Crystal record: TaRuVN3 (P-6)

TaRuVN3 was derived from TaNbVN3 (P-6; itself made from TaN by substitution) by replacing Nb by Ru.

PBEsol: plane-wave DFT (Quantum ESPRESSO), gave the structure
PET-OMat-S: machine-learned potential, relaxed for itself

Computing times, on virtual CPUs of a shared server
Method | k-points | One run
PBEsol (Quantum ESPRESSO) | 8×8×12 | 90 s on 2 CPUs
r2SCAN (VASP) | 8×8×12 | not given
PET-OMat-S | n/a | under 1 s on 1 CPU
One run is the wall time to compute the 6-atom cell from scratch, at fixed geometry with those k-points, plus any analysis of its bands, orbitals and charges, which differs between methods.

A machine-learned potential finds that this structure, once disturbed, distorts and gains at least 80 meV per atom. The density of states is a broadened average over interpolated bands, and can be 20% or more from the value at the Fermi level itself.

The crystal is hexagonal (P-6). Its primitive cell in fractional coordinates:
a, b, c = 4.979, 4.979, 2.916 Å; α, β, γ = 90°, 90°, 120°
N 0.3689 0.9955 0
N 0.6266 0.6311 0
N 0.0045 0.3734 0
V 0 0 0
Ru 0.6667 0.3333 0.5
Ta 0.3333 0.6667 0.5

At 0 K, PET-OMat-S finds it unstable, with imaginary vibration at the zone centre (down to 103i cm⁻¹).

Property | Method and value
Formation energy (eV/atom) | PBEsol gives −0.554, PET-OMat-S gives −0.410
Volume per atom (Å³) | PBEsol gives 10.43, PET-OMat-S gives 10.84
Density of states at E_F (states/eV per atom) | PBEsol gives 0.72

It has no band gap in PBEsol, and the states at the Fermi level are mainly Ru d and V d.